MgHg4S5 (I-4)

This crystal was derived from MgZn4S5 (I-4; itself made from ZnS by substitution) by replacing Zn by Hg.

Method
The geometry is from r2SCAN (VASP, 500 eV cutoff) under symmetry constraints. Single-point runs followed with the hybrid HSE06@PBE (GPAW). Values from PBEsol (VASP) follow a separate relaxation.

Computing times, on virtual CPUs of a shared server
Method | k-points | One run
r2SCAN (VASP) | 7×7×7 | not given
r2SCAN (GPAW) | 7×7×7 | 12 min on 8 CPUs
PBEsol (VASP) | 7×7×7 | not given
r2SCAN+D4 (VASP) | 7×7×7 | not given
HSE06@PBE (GPAW) | 4×4×4 | 9.9 min on 8 CPUs
One run is the wall time to compute the 10-atom cell from scratch, at fixed geometry with those k-points, plus any analysis of its bands, orbitals and charges, which differs between methods.

Spin-orbit coupling is left out of the properties listed below, though the crystal holds Hg. The formation energy's elemental references include the S8 molecule.

Structure
The crystal is tetragonal, I-4 (No. 82), with a = 9.289 Å, c = 5.878 Å. Its sites are Mg 2a (0, 0, 0); S 2d (1/2, 0, 1/4), 8g (0.096, 0.193, 0.239); Hg 8g (0.203, 0.400, 0.001). Mg has 4 S at 2.45 Å; Hg has 4 S at 2.56 to 2.58 Å.

Stability
At 0 K, the machine-learned potential PET-MAD-S 1.6 finds no imaginary vibration in a supercell of 80 atoms.

Properties
Property | Method and value
Band gap (eV) | r2SCAN gives 0.57, HSE06@PBE gives 1.11, PBEsol gives 0.18
Formation energy (eV/atom) | r2SCAN gives −0.481, PBEsol gives −0.417
Volume per atom (Å³) | r2SCAN gives 25.36, PBEsol gives 24.86
Harmonic-mean electron mass (m_e) | r2SCAN gives 0.078
Harmonic-mean hole mass (m_e) | r2SCAN gives 0.21

In r2SCAN the gap is direct; the valence edge is mainly S p and Hg d; the conduction edge is mainly Hg s and S s. In GPAW, r2SCAN gives a band gap of 0.65 eV and a formation energy of −0.534 eV/atom.